Computed properties of In2Sb2Te5S (Cm)

In2Sb2Te5S was derived from InSbSe3 (Cm; itself made from In2Se3 by substitution) by replacing Se by S, then replacing 83.3% of the S by Te in an ordered pattern.

The geometry is from r2SCAN+D3(BJ) (500 eV cutoff) under symmetry constraints. Values from the hybrid HSE06+D3(BJ) and rVV10 follow a separate relaxation.

Computing times, on virtual CPUs of a shared AMD EPYC server
Method | k-points | One run
r2SCAN+D3(BJ) | 8×8×8 | 2.9 min on 4 CPUs
rVV10 | 8×8×8 | 3.9 min on 2 CPUs
r2SCAN+D3(BJ)-ATM | 8×8×8 | 2.4 min on 2 CPUs
HSE06+D3(BJ) | 8×8×8 | 2.1 min on 16 CPUs
One run is the wall time to compute the 10-atom cell from scratch, at fixed geometry with those k-points, plus any analysis of its bands, orbitals and charges, which differs between methods.

The formation energy's elemental references include the S8 molecule. HSE06+D3(BJ): In tests on layered crystals, this functional made a layer's own lattice about 1% too small, and put the layers about 3% too close. HSE06+D3(BJ) tends to make a metal's bands too wide and its moments too large, so a GGA is often nearer to measurement. The density of states is a broadened average over interpolated bands, and can be 20% or more from the value at the Fermi level itself.

Method | Formation energy (eV/atom) | Volume per atom (Å³) | Density of states within 0.4 eV of E_F (states/eV per atom)
r2SCAN+D3(BJ) | −0.304 | 30.85 | 0.13
HSE06+D3(BJ) | −0.281 | 28.90 | 0.10
rVV10 | −0.215 | 32.23 | 0.25

It has no band gap in r2SCAN+D3(BJ), and the states at the Fermi level are mainly Te p. It has none in HSE06+D3(BJ) either.

At 0 K, rVV10 finds no imaginary vibration at the zone centre. Its r2SCAN+D3(BJ) energy of mixing from InSbS3 and InSbTe3 in the P3m1 structure is +7 meV/atom.

{"space_group": "Cm (No. 8)", "abc_angstrom": [21.593, 4.193, 7.221], "angles": [90, 109.29, 90], "sites": [["Te", "2a", 0.0055, 0, 0.0001], ["Te", "2a", 0.5056, 0, 0.5036], ["Te", "2a", 0.8213, 0, 0.4834], ["Te", "2a", 0.3217, 0, 0.9909], ["Te", "2a", 0.1731, 0, 0.5075], ["S", "2a", 0.6583, 0, 0.9949], ["In", "2a", 0.599, 0, 0.2548], ["In", "2a", 0.1039, 0, 0.7867], ["Sb", "2a", 0.4042, 0, 0.735], ["Sb", "2a", 0.9074, 0, 0.2431]]}